Crystal record: Ir2AgZn3 (Cmmm)

This crystal was modelled from Ir2AuZn3 (Cmmm) by replacing Au by Ag.

How was it computed?
The geometry is from r2SCAN (our DFT code, 500 eV cutoff) under symmetry constraints. Values from the hybrid HSE06 (our DFT code), PBEsol (our DFT code) and the machine-learned potential PET-OMAD-S follow a separate relaxation.

Computing times, on virtual CPUs of a shared AMD EPYC server
Method | k-points | One run
r2SCAN (our DFT code) | 9×9×11 | 66 s on 1 CPU
PBEsol (our DFT code) | 9×9×11 | 45 s on 1 CPU
SCAN (VASP) | 9×9×11 | not given
HISS (our DFT code) | 7×7×9 | 33 s on 6 CPUs
HSE06 (our DFT code) | 7×7×9 | 36 s on 6 CPUs
PET-OMAD-S | n/a | under 1 s on 1 CPU
One run is the wall time to compute the 6-atom cell from scratch, at fixed geometry with those k-points, plus any analysis of its bands, orbitals and charges, which differs between methods.

HSE06 tends to make a metal's bands too wide and its moments too large, so a GGA is often nearer to measurement. The density of states is a broadened average over interpolated bands, and can be 20% or more from the value at the Fermi level itself.

What does the calculation predict?
Property | r2SCAN | HSE06 | PBEsol | PET-OMAD-S
Formation energy (eV/atom) | −0.184 | −0.224 | −0.141 | −0.160
Volume per atom (Å³) | 14.03 | 14.17 | 13.83 | 13.81
Bulk modulus (GPa) | n/a | n/a | 191 | 181
Density of states at E_F (states/eV per atom) | 0.19 | 0.13 | 0.20 | n/a
Shear modulus (GPa) | n/a | n/a | 72 | 65
Debye temperature from elasticity (K) | n/a | n/a | 319 | 301
Highest phonon at Γ (cm⁻¹) | 229 | 227 | 231 | 231

It has no band gap in r2SCAN. It has none in HISS or HSE06 either.

What is known of its stability?
At 0 K, r2SCAN finds no imaginary vibration at the zone centre.

Where are the atoms?
The crystal is orthorhombic (Cmmm). Its primitive cell in POSCAR format:
Ir2AgZn3
1.0
2.1277 -6.4389 0
2.1277 6.4389 0
0 0 3.073
Zn Ir Ag
3 2 1
Direct
0.5 0.5 0.5
0.8238 0.1762 0.5
0.1762 0.8238 0.5
0.6601 0.3399 0
0.3399 0.6601 0
0 0 0